PrMn6In2Sn4 (P6/mmm)

The starting structure is that of DyMn6Sn6 (P6/mmm), with Dy replaced by Pr, and the Sn on one of its sites replaced by In.

Method
VASP relaxed the atoms and the lattice in PBE, with PBE PAW potentials (Mn_pv, In_d, Sn_d, Pr_3), a 520 eV cutoff, Gaussian smearing of 0.1 eV and 6×6×2 k-points along the computed cell's own vectors. The spins are collinear and spin–orbit coupling is left out, so no moment has an orbital part. An atom's moment is the part within a sphere round it, so the atoms' moments needn't add up to the cell's. In a test, such moments on V to Ni lay typically 0.2 to 0.4 μB from measured ordered moments. In a test, a search of spin orders like the one below ended with antiparallel spins for three in four known antiferromagnets, and with parallel ones for seven in eight ferromagnets.

Computing times, on virtual CPUs of a shared Intel Xeon server
Method | k-points | Work | Runs | Total CPU time
PBE (VASP) | 6×6×2 | 1 cell of 26 atoms, relaxed | 8 | 7.5 h
A total includes any relaxation, mostly from another method's geometry, and further runs for band edges, spin states, other properties or references, whose cells and meshes can differ.

The 4f electrons of Pr are frozen in the core, as in Pr³⁺, so no computed moment includes theirs. By Hund's rules the free ion has 3.2 μB, from spin and orbit together, and a crystal's field can lower that. The PBE formation energy is against the pure elements, each relaxed by the same method, and has no fitted corrections. In a test on known compounds, such values lay typically 0.05 eV per atom from measured enthalpies, and over 0.18 in one case of ten. It doesn't show whether the crystal is stable against other compounds.

Structure
The crystal is hexagonal (P6/mmm). Its 26-atom cell in extended XYZ format, in Å:
26
Lattice="5.5515 0 0 -2.7757 4.8077 0 0 0 18.1705" pbc="T T T"
Mn 2.776 0 6.843
Mn -1.388 2.404 6.843
Mn 1.388 2.404 6.843
Mn 2.776 0 2.242
Mn -1.388 2.404 2.242
Mn 1.388 2.404 2.242
Mn 2.776 0 15.929
Mn -1.388 2.404 15.929
Mn 1.388 2.404 15.929
Mn 2.776 0 11.327
Mn -1.388 2.404 11.327
Mn 1.388 2.404 11.327
In 0 0 6.028
In 0 0 3.057
In 0 0 15.113
In 0 0 12.142
Sn 0 3.205 0
Sn 2.776 1.603 0
Sn 0 3.205 4.543
Sn 2.776 1.603 4.543
Sn 0 3.205 9.085
Sn 2.776 1.603 9.085
Sn 0 3.205 13.628
Sn 2.776 1.603 13.628
Pr 0 0 0
Pr 0 0 9.085

Spin moments in μB, without the 4f electrons of Pr, in the same order of atoms:
PBE: 2.65 2.65 2.65 −2.65 −2.65 −2.65 −2.65 −2.65 −2.65 2.65 2.65 2.65 −0.11 0.11 0.11 −0.11 0.17 0.17 0.00 0.00 −0.17 −0.17 0.00 0.00 0.27 −0.27

Results
Property | Method and value
Net spin moment of the 26-atom cell, without the 4f electrons of Pr | PBE gives 0.00 μB
Formation energy | PBE gives −0.016 eV/atom
Volume | PBE gives 18.65 Å³ per atom

In PBE the state given has antiparallel spins that cancel, and no gap or one of under 0.1 eV. Its spins started with sizes of 4 μB on Mn. The cell was doubled to hold this order. The crystal was first relaxed from a start with parallel spins, and two other patterns of signs were then tried at that geometry. The lower lay 6 meV per atom of Mn below the first state, so it was relaxed in its turn and is the one given. The first had parallel spins, with a net moment of 28.31 μB for this cell. So small a difference leaves the true order open. The relaxation kept the symmetry of the atoms and their starting spins. Any distortions of under 0.02 Å were then averaged out.